Relaxed structures: La2Ag2O5

Biaxial strain was applied to La2Ag2O5 in the (100) plane. Positive strain is tensile. Indices refer to the conventional cell of the ordered crystal (C2/m). The atoms and the rest of the lattice relaxed, so that the only stress is the imposed one.

La2Ag2O5 (C2/m), relaxed in r2SCAN+D4:
{"group": "C2/m", "cell": {"a": 13.081, "b": 4.239, "c": 5.21, "beta": 110.55}, "sites": [["Ag", "4i", 0.1063, 0, 0.4027], ["La", "4i", 0.1186, 0.5, 0.899], ["O", "2a", 0, 0, 0], ["O", "4i", 0.0922, 0.5, 0.3794], ["O", "4i", 0.1936, 0, 0.8227]]}

La2Ag2O5 (C2/m), relaxed in HSE06:
{"group": "C2/m", "cell": {"a": 13.238, "b": 4.253, "c": 5.222, "beta": 111.54}, "sites": [["Ag", "4i", 0.104, 0, 0.4049], ["La", "4i", 0.1195, 0.5, 0.9036], ["O", "2a", 0, 0, 0], ["O", "4i", 0.0915, 0.5, 0.3831], ["O", "4i", 0.1912, 0, 0.8268]]}

La2Ag2O5 (C2/m), -1.5% biaxial strain in the (100) plane, relaxed in r2SCAN:
{"group": "C2/m", "cell": {"a": 13.237, "b": 4.188, "c": 5.149, "beta": 109.33}, "sites": [["Ag", "4i", 0.1051, 0, 0.4021], ["La", "4i", 0.1196, 0.5, 0.9019], ["O", "2a", 0, 0, 0], ["O", "4i", 0.0906, 0.5, 0.3772], ["O", "4i", 0.195, 0, 0.8214]]}

La2Ag2O5 (C2/m), -1.5% biaxial strain in the (100) plane, relaxed in PBEsol:
{"group": "C2/m", "cell": {"a": 13.139, "b": 4.157, "c": 5.091, "beta": 109.03}, "sites": [["Ag", "4i", 0.104, 0, 0.4033], ["La", "4i", 0.1194, 0.5, 0.9012], ["O", "2a", 0, 0, 0], ["O", "4i", 0.089, 0.5, 0.3735], ["O", "4i", 0.1957, 0, 0.8212]]}

La2Ag2O5 (C2/m), -1.5% biaxial strain in the (100) plane, relaxed in r2SCAN+D4:
{"group": "C2/m", "cell": {"a": 13.14, "b": 4.176, "c": 5.132, "beta": 109.03}, "sites": [["Ag", "4i", 0.1064, 0, 0.4009], ["La", "4i", 0.1193, 0.5, 0.8996], ["O", "2a", 0, 0, 0], ["O", "4i", 0.0911, 0.5, 0.3766], ["O", "4i", 0.1958, 0, 0.8202]]}

La2Ag2O5 (C2/m), -1.5% biaxial strain in the (100) plane, relaxed in HSE06:
{"group": "C2/m", "cell": {"a": 13.305, "b": 4.189, "c": 5.144, "beta": 110.14}, "sites": [["Ag", "4i", 0.1038, 0, 0.4039], ["La", "4i", 0.1202, 0.5, 0.9057], ["O", "2a", 0, 0, 0], ["O", "4i", 0.0913, 0.5, 0.3815], ["O", "4i", 0.1932, 0, 0.8251]]}

La2Ag2O5 (C2/m), -3% biaxial strain in the (100) plane, relaxed in r2SCAN:
{"group": "C2/m", "cell": {"a": 13.293, "b": 4.124, "c": 5.071, "beta": 107.7}, "sites": [["Ag", "4i", 0.1055, 0, 0.4002], ["La", "4i", 0.1203, 0.5, 0.9017], ["O", "2a", 0, 0, 0], ["O", "4i", 0.0892, 0.5, 0.3744], ["O", "4i", 0.1974, 0, 0.8181]]}

La2Ag2O5 (C2/m), -3% biaxial strain in the (100) plane, relaxed in PBEsol:
{"group": "C2/m", "cell": {"a": 13.18, "b": 4.094, "c": 5.014, "beta": 107.31}, "sites": [["Ag", "4i", 0.105, 0, 0.401], ["La", "4i", 0.1201, 0.5, 0.9], ["O", "2a", 0, 0, 0], ["O", "4i", 0.0873, 0.5, 0.3698], ["O", "4i", 0.1984, 0, 0.8176]]}

La2Ag2O5 (C2/m), -3% biaxial strain in the (100) plane, relaxed in r2SCAN+D4:
{"group": "C2/m", "cell": {"a": 13.192, "b": 4.113, "c": 5.054, "beta": 107.37}, "sites": [["Ag", "4i", 0.1069, 0, 0.3987], ["La", "4i", 0.1201, 0.5, 0.8989], ["O", "2a", 0, 0, 0], ["O", "4i", 0.0894, 0.5, 0.3733], ["O", "4i", 0.1983, 0, 0.8167]]}

La2Ag2O5 (C2/m), -3% biaxial strain in the (100) plane, relaxed in HSE06:
{"group": "C2/m", "cell": {"a": 13.378, "b": 4.125, "c": 5.065, "beta": 108.62}, "sites": [["Ag", "4i", 0.1036, 0, 0.4028], ["La", "4i", 0.1211, 0.5, 0.9072], ["O", "2a", 0, 0, 0], ["O", "4i", 0.0908, 0.5, 0.3805], ["O", "4i", 0.1952, 0, 0.8226]]}

La2Ag2O5 (C2/m), -4.5% biaxial strain in the (100) plane, relaxed in r2SCAN:
{"group": "C2/m", "cell": {"a": 13.339, "b": 4.06, "c": 4.994, "beta": 105.9}, "sites": [["Ag", "4i", 0.1064, 0, 0.3973], ["La", "4i", 0.1211, 0.5, 0.8997], ["O", "2a", 0, 0, 0], ["O", "4i", 0.0871, 0.5, 0.3706], ["O", "4i", 0.2002, 0, 0.8134]]}

La2Ag2O5 (C2/m), -4.5% biaxial strain in the (100) plane, relaxed in PBEsol:
{"group": "C2/m", "cell": {"a": 13.212, "b": 4.031, "c": 4.939, "beta": 105.45}, "sites": [["Ag", "4i", 0.1066, 0, 0.3977], ["La", "4i", 0.1208, 0.5, 0.897], ["O", "2a", 0, 0, 0], ["O", "4i", 0.085, 0.5, 0.3654], ["O", "4i", 0.2014, 0, 0.8125]]}

La2Ag2O5 (C2/m), -4.5% biaxial strain in the (100) plane, relaxed in r2SCAN+D4:
{"group": "C2/m", "cell": {"a": 13.231, "b": 4.049, "c": 4.978, "beta": 105.53}, "sites": [["Ag", "4i", 0.1081, 0, 0.3953], ["La", "4i", 0.1207, 0.5, 0.8963], ["O", "2a", 0, 0, 0], ["O", "4i", 0.087, 0.5, 0.3689], ["O", "4i", 0.2012, 0, 0.8117]]}

La2Ag2O5 (C2/m), -4.5% biaxial strain in the (100) plane, relaxed in HSE06:
{"group": "C2/m", "cell": {"a": 13.456, "b": 4.062, "c": 4.987, "beta": 106.98}, "sites": [["Ag", "4i", 0.1034, 0, 0.4017], ["La", "4i", 0.1222, 0.5, 0.9082], ["O", "2a", 0, 0, 0], ["O", "4i", 0.0899, 0.5, 0.3796], ["O", "4i", 0.1973, 0, 0.8191]]}

La2Ag2O5 (C2/m), -4.5% biaxial strain in the (100) plane, other dimensions held, relaxed in r2SCAN:
{"group": "C2/m", "cell": {"a": 13.102, "b": 4.06, "c": 4.992, "beta": 109.97}, "sites": [["Ag", "4i", 0.1123, 0, 0.4027], ["La", "4i", 0.1175, 0.5, 0.9012], ["O", "2a", 0, 0, 0], ["O", "4i", 0.0944, 0.5, 0.3829], ["O", "4i", 0.1975, 0, 0.8295]]}

La2Ag2O5 (C2/m), -4.5% biaxial strain in the (100) plane, other dimensions held, relaxed in PBEsol:
{"group": "C2/m", "cell": {"a": 13.017, "b": 4.031, "c": 4.936, "beta": 109.75}, "sites": [["Ag", "4i", 0.1115, 0, 0.4039], ["La", "4i", 0.1173, 0.5, 0.9004], ["O", "2a", 0, 0, 0], ["O", "4i", 0.0927, 0.5, 0.3794], ["O", "4i", 0.1982, 0, 0.8305]]}

La2Ag2O5 (C2/m), -4.5% biaxial strain in the (100) plane, other dimensions held, relaxed in r2SCAN+D4:
{"group": "C2/m", "cell": {"a": 13.008, "b": 4.049, "c": 4.975, "beta": 109.69}, "sites": [["Ag", "4i", 0.1142, 0, 0.4007], ["La", "4i", 0.1171, 0.5, 0.8979], ["O", "2a", 0, 0, 0], ["O", "4i", 0.095, 0.5, 0.3815], ["O", "4i", 0.1983, 0, 0.8282]]}

La2Ag2O5 (C2/m), -4.5% biaxial strain in the (100) plane, other dimensions held, relaxed in HSE06:
{"group": "C2/m", "cell": {"a": 13.165, "b": 4.062, "c": 4.988, "beta": 110.73}, "sites": [["Ag", "4i", 0.1086, 0, 0.4069], ["La", "4i", 0.1186, 0.5, 0.9085], ["O", "2a", 0, 0, 0], ["O", "4i", 0.0949, 0.5, 0.3884], ["O", "4i", 0.1951, 0, 0.8341]]}
